Relaxed structures: In5GaAlN7

A uniaxial stress strained In5GaAlN7 along [0001]. Positive strain is tensile. The atoms and the rest of the lattice relaxed, so that the only stress is the imposed one.

In5GaAlN7 (R3m), -0.5% uniaxial strain along [0001], relaxed in r2SCAN (VASP):
{"group": "R3m", "cell": {"a": 3.194, "c": 54.821}, "sites": [["Al", "3a", 0, 0, 0.3585], ["Ga", "3a", 0, 0, 0.784], ["In", "3a", 0, 0, 0.0708], ["In", "3a", 0, 0, 0.2135], ["In", "3a", 0, 0, 0.4971], ["In", "3a", 0, 0, 0.6462], ["In", "3a", 0, 0, 0.9299], ["N", "3a", 0, 0, 0.0053], ["N", "3a", 0, 0, 0.1384], ["N", "3a", 0, 0, 0.2881], ["N", "3a", 0, 0, 0.4295], ["N", "3a", 0, 0, 0.5717], ["N", "3a", 0, 0, 0.7117], ["N", "3a", 0, 0, 0.8553]]}

In5GaAlN7 (R3m), -0.5% uniaxial strain along [0001], relaxed in PBEsol (VASP):
{"group": "R3m", "cell": {"a": 3.189, "c": 54.712}, "sites": [["Al", "3a", 0, 0, 0.3585], ["Ga", "3a", 0, 0, 0.784], ["In", "3a", 0, 0, 0.0708], ["In", "3a", 0, 0, 0.2135], ["In", "3a", 0, 0, 0.4971], ["In", "3a", 0, 0, 0.6462], ["In", "3a", 0, 0, 0.9299], ["N", "3a", 0, 0, 0.0053], ["N", "3a", 0, 0, 0.1384], ["N", "3a", 0, 0, 0.2881], ["N", "3a", 0, 0, 0.4295], ["N", "3a", 0, 0, 0.5717], ["N", "3a", 0, 0, 0.7117], ["N", "3a", 0, 0, 0.8553]]}

In5GaAlN7 (R3m), -1% uniaxial strain along [0001], relaxed in r2SCAN (VASP):
{"group": "R3m", "cell": {"a": 3.197, "c": 54.546}, "sites": [["Al", "3a", 0, 0, 0.3585], ["Ga", "3a", 0, 0, 0.784], ["In", "3a", 0, 0, 0.0708], ["In", "3a", 0, 0, 0.2135], ["In", "3a", 0, 0, 0.4971], ["In", "3a", 0, 0, 0.6463], ["In", "3a", 0, 0, 0.9299], ["N", "3a", 0, 0, 0.0053], ["N", "3a", 0, 0, 0.1384], ["N", "3a", 0, 0, 0.2881], ["N", "3a", 0, 0, 0.4295], ["N", "3a", 0, 0, 0.5717], ["N", "3a", 0, 0, 0.7117], ["N", "3a", 0, 0, 0.8553]]}

In5GaAlN7 (R3m), -1% uniaxial strain along [0001], relaxed in PBEsol (VASP):
{"group": "R3m", "cell": {"a": 3.192, "c": 54.437}, "sites": [["Al", "3a", 0, 0, 0.3585], ["Ga", "3a", 0, 0, 0.784], ["In", "3a", 0, 0, 0.0708], ["In", "3a", 0, 0, 0.2135], ["In", "3a", 0, 0, 0.4971], ["In", "3a", 0, 0, 0.6462], ["In", "3a", 0, 0, 0.9299], ["N", "3a", 0, 0, 0.0053], ["N", "3a", 0, 0, 0.1384], ["N", "3a", 0, 0, 0.2881], ["N", "3a", 0, 0, 0.4295], ["N", "3a", 0, 0, 0.5717], ["N", "3a", 0, 0, 0.7117], ["N", "3a", 0, 0, 0.8553]]}

In5GaAlN7 (R3m), -1.5% uniaxial strain along [0001], relaxed in r2SCAN (VASP):
{"group": "R3m", "cell": {"a": 3.201, "c": 54.27}, "sites": [["Al", "3a", 0, 0, 0.6415], ["Ga", "3a", 0, 0, 0.216], ["In", "3a", 0, 0, 0.0701], ["In", "3a", 0, 0, 0.3537], ["In", "3a", 0, 0, 0.5029], ["In", "3a", 0, 0, 0.7865], ["In", "3a", 0, 0, 0.9292], ["N", "3a", 0, 0, 0.1447], ["N", "3a", 0, 0, 0.2883], ["N", "3a", 0, 0, 0.4283], ["N", "3a", 0, 0, 0.5706], ["N", "3a", 0, 0, 0.7119], ["N", "3a", 0, 0, 0.8616], ["N", "3a", 0, 0, 0.9947]]}

In5GaAlN7 (R3m), -1.5% uniaxial strain along [0001], relaxed in PBEsol (VASP):
{"group": "R3m", "cell": {"a": 3.196, "c": 54.162}, "sites": [["Al", "3a", 0, 0, 0.6415], ["Ga", "3a", 0, 0, 0.216], ["In", "3a", 0, 0, 0.0701], ["In", "3a", 0, 0, 0.3538], ["In", "3a", 0, 0, 0.5029], ["In", "3a", 0, 0, 0.7865], ["In", "3a", 0, 0, 0.9292], ["N", "3a", 0, 0, 0.1447], ["N", "3a", 0, 0, 0.2883], ["N", "3a", 0, 0, 0.4283], ["N", "3a", 0, 0, 0.5705], ["N", "3a", 0, 0, 0.7119], ["N", "3a", 0, 0, 0.8616], ["N", "3a", 0, 0, 0.9947]]}

In5GaAlN7 (R3m), -1.5% uniaxial strain along [0001], other dimensions held, relaxed in r2SCAN (VASP):
{"group": "R3m", "cell": {"a": 3.191, "c": 54.27}, "sites": [["Al", "3a", 0, 0, 0.6415], ["Ga", "3a", 0, 0, 0.216], ["In", "3a", 0, 0, 0.0701], ["In", "3a", 0, 0, 0.3537], ["In", "3a", 0, 0, 0.5029], ["In", "3a", 0, 0, 0.7865], ["In", "3a", 0, 0, 0.9292], ["N", "3a", 0, 0, 0.1447], ["N", "3a", 0, 0, 0.2883], ["N", "3a", 0, 0, 0.4283], ["N", "3a", 0, 0, 0.5705], ["N", "3a", 0, 0, 0.7119], ["N", "3a", 0, 0, 0.8616], ["N", "3a", 0, 0, 0.9947]]}

In5GaAlN7 (R3m), -1.5% uniaxial strain along [0001], other dimensions held, relaxed in PBEsol (VASP):
{"group": "R3m", "cell": {"a": 3.186, "c": 54.162}, "sites": [["Al", "3a", 0, 0, 0.6415], ["Ga", "3a", 0, 0, 0.216], ["In", "3a", 0, 0, 0.0701], ["In", "3a", 0, 0, 0.3537], ["In", "3a", 0, 0, 0.5029], ["In", "3a", 0, 0, 0.7865], ["In", "3a", 0, 0, 0.9292], ["N", "3a", 0, 0, 0.1447], ["N", "3a", 0, 0, 0.2883], ["N", "3a", 0, 0, 0.4283], ["N", "3a", 0, 0, 0.5705], ["N", "3a", 0, 0, 0.7119], ["N", "3a", 0, 0, 0.8616], ["N", "3a", 0, 0, 0.9947]]}
